Relaxed structures: PtNi3Si4

Biaxial strain was applied to PtNi3Si4 in the (100) plane. Positive strain is tensile. Indices refer to the conventional cell of the ordered crystal (Pm). The atoms and the rest of the lattice relaxed, so that the only stress is the imposed one.

PtNi3Si4 (Pm), relaxed in PBE (VASP):
{"group": "Pm", "cell": {"a": 5.279, "b": 3.433, "c": 5.754, "beta": 90.22}, "sites": [["Ni", "1a", 0.0046, 0, 0.8143], ["Ni", "1b", 0.4956, 0.5, 0.3039], ["Ni", "1b", 0.9894, 0.5, 0.1904], ["Pt", "1a", 0.5043, 0, 0.6877], ["Si", "1a", 0.1733, 0, 0.4039], ["Si", "1a", 0.6871, 0, 0.0937], ["Si", "1b", 0.3109, 0.5, 0.9316], ["Si", "1b", 0.8348, 0.5, 0.5743]]}

PtNi3Si4 (Pm), -0.5% biaxial strain in the (100) plane, relaxed in PBE (VASP):
{"group": "Pm", "cell": {"a": 5.301, "b": 3.415, "c": 5.725, "beta": 90.22}, "sites": [["Ni", "1a", 0.0049, 0, 0.8149], ["Ni", "1b", 0.4956, 0.5, 0.3042], ["Ni", "1b", 0.9892, 0.5, 0.1896], ["Pt", "1a", 0.5046, 0, 0.6871], ["Si", "1a", 0.1728, 0, 0.4044], ["Si", "1a", 0.6868, 0, 0.0935], ["Si", "1b", 0.3111, 0.5, 0.932], ["Si", "1b", 0.8351, 0.5, 0.5743]]}

PtNi3Si4 (Pm), -1% biaxial strain in the (100) plane, relaxed in PBE (VASP):
{"group": "Pm", "cell": {"a": 5.324, "b": 3.398, "c": 5.696, "beta": 90.22}, "sites": [["Ni", "1a", 0.0051, 0, 0.8154], ["Ni", "1b", 0.4957, 0.5, 0.3045], ["Ni", "1b", 0.9889, 0.5, 0.1888], ["Pt", "1a", 0.5048, 0, 0.6865], ["Si", "1a", 0.1723, 0, 0.4048], ["Si", "1a", 0.6865, 0, 0.0933], ["Si", "1b", 0.3112, 0.5, 0.9325], ["Si", "1b", 0.8354, 0.5, 0.5742]]}

PtNi3Si4 (Pm), -1.5% biaxial strain in the (100) plane, relaxed in PBE (VASP):
{"group": "Pm", "cell": {"a": 5.349, "b": 3.381, "c": 5.668, "beta": 90.22}, "sites": [["Ni", "1a", 0.0053, 0, 0.8159], ["Ni", "1b", 0.4959, 0.5, 0.3048], ["Ni", "1b", 0.9886, 0.5, 0.188], ["Pt", "1a", 0.505, 0, 0.6859], ["Si", "1a", 0.172, 0, 0.4052], ["Si", "1a", 0.6863, 0, 0.093], ["Si", "1b", 0.3113, 0.5, 0.9329], ["Si", "1b", 0.8357, 0.5, 0.5742]]}

PtNi3Si4 (Pm), -1.5% biaxial strain in the (100) plane, other dimensions held, relaxed in PBE (VASP):
{"group": "Pm", "cell": {"a": 5.279, "b": 3.381, "c": 5.668, "beta": 90.21}, "sites": [["Ni", "1a", 0.0059, 0, 0.816], ["Ni", "1b", 0.4947, 0.5, 0.3054], ["Ni", "1b", 0.9877, 0.5, 0.1879], ["Pt", "1a", 0.5056, 0, 0.686], ["Si", "1a", 0.1719, 0, 0.4037], ["Si", "1a", 0.6856, 0, 0.0939], ["Si", "1b", 0.3117, 0.5, 0.9327], ["Si", "1b", 0.837, 0.5, 0.5744]]}
